Relaxed structures: CaCN2

One point defect at a time was put into CaCN2: C vacancy; Cu interstitial. The perfect cell has 52 atoms. Its lattice was held, and the atoms relaxed.

CaCN2 (R-3m), relaxed in r2SCAN:
{"group": "R-3m", "cell": {"a": 3.682, "c": 14.796}, "sites": [["C", "3b", 0, 0, 0.5], ["Ca", "3a", 0, 0, 0], ["N", "6c", 0, 0, 0.417]]}

A neutral C vacancy in CaCN2 (R-3m), 52-atom cell, spin-polarized, relaxed in r2SCAN:
{"group": "R-3", "cell": {"a": 13.277, "c": 14.796}, "sites": [["C", "18f", 0.0191, 0.5866, 0.6642], ["C", "18f", 0.05, 0.1756, 0.3287], ["Ca", "3b", 0, 0, 0.5], ["Ca", "18f", 0.027, 0.5902, 0.166], ["Ca", "18f", 0.0503, 0.1772, 0.8447], ["N", "6c", 0, 0, 0.0433], ["N", "18f", 0.0181, 0.5875, 0.5813], ["N", "18f", 0.0212, 0.5862, 0.7472], ["N", "18f", 0.0494, 0.1739, 0.2456], ["N", "18f", 0.0508, 0.1782, 0.4118]]}

A neutral C vacancy in CaCN2 (R-3m), 52-atom cell, spin-polarized, relaxed in LDA:
{"group": "R-3", "cell": {"a": 12.957, "c": 14.684}, "sites": [["C", "18f", 0.0185, 0.4323, 0.1639], ["C", "18f", 0.0499, 0.8744, 0.8287], ["Ca", "3a", 0, 0, 0], ["Ca", "18f", 0.027, 0.4367, 0.6658], ["Ca", "18f", 0.0502, 0.8732, 0.3449], ["N", "6c", 0, 0, 0.457], ["N", "18f", 0.0171, 0.43, 0.0805], ["N", "18f", 0.0212, 0.4353, 0.2474], ["N", "18f", 0.0493, 0.8756, 0.745], ["N", "18f", 0.0507, 0.8725, 0.9124]]}

A neutral Cu interstitial in CaCN2 (R-3m), 52-atom cell, spin-polarized, relaxed in r2SCAN:
{"group": "R3", "cell": {"a": 13.277, "c": 14.796}, "sites": [["C", "3a", 0, 0, 0.5031], ["C", "9b", 0.0274, 0.5915, 0.1656], ["C", "9b", 0.0497, 0.1781, 0.8345], ["C", "9b", 0.1028, 0.3566, 0.1673], ["C", "9b", 0.1709, 0.1233, 0.162], ["Ca", "3a", 0, 0, 0.0068], ["Ca", "9b", 0.0231, 0.5887, 0.6627], ["Ca", "9b", 0.0509, 0.1828, 0.3393], ["Ca", "9b", 0.1025, 0.3572, 0.6655], ["Ca", "9b", 0.179, 0.1286, 0.6684], ["Cu", "3a", 0, 0, 0.2068], ["N", "3a", 0, 0, 0.4202], ["N", "3a", 0, 0, 0.586], ["N", "9b", 0.0263, 0.5904, 0.0826], ["N", "9b", 0.0284, 0.5921, 0.2484], ["N", "9b", 0.0493, 0.1783, 0.7515], ["N", "9b", 0.0503, 0.1782, 0.9175], ["N", "9b", 0.1021, 0.3554, 0.0843], ["N", "9b", 0.1033, 0.3584, 0.2502], ["N", "9b", 0.1702, 0.1221, 0.2475], ["N", "9b", 0.1918, 0.7205, 0.7477]]}

A neutral Cu interstitial in CaCN2 (R-3m), 52-atom cell, spin-polarized, relaxed in LDA:
{"group": "R3", "cell": {"a": 12.957, "c": 14.684}, "sites": [["C", "3a", 0, 0, 0.4966], ["C", "9b", 0.0227, 0.4359, 0.1659], ["C", "9b", 0.0467, 0.8779, 0.8383], ["C", "9b", 0.1022, 0.7415, 0.1678], ["C", "9b", 0.1777, 0.0494, 0.1656], ["Ca", "3a", 0, 0, 0.9927], ["Ca", "9b", 0.024, 0.4362, 0.6679], ["Ca", "9b", 0.0504, 0.8713, 0.3316], ["Ca", "9b", 0.1014, 0.745, 0.6712], ["Ca", "9b", 0.1828, 0.0508, 0.6603], ["Cu", "3a", 0, 0, 0.7905], ["N", "3a", 0, 0, 0.4132], ["N", "3a", 0, 0, 0.5801], ["N", "9b", 0.0213, 0.4351, 0.2495], ["N", "9b", 0.0248, 0.4367, 0.0825], ["N", "9b", 0.0478, 0.8781, 0.7521], ["N", "9b", 0.053, 0.8589, 0.9198], ["N", "9b", 0.1018, 0.7422, 0.2513], ["N", "9b", 0.1029, 0.7412, 0.0845], ["N", "9b", 0.1774, 0.0497, 0.0821], ["N", "9b", 0.1785, 0.0493, 0.2491]]}
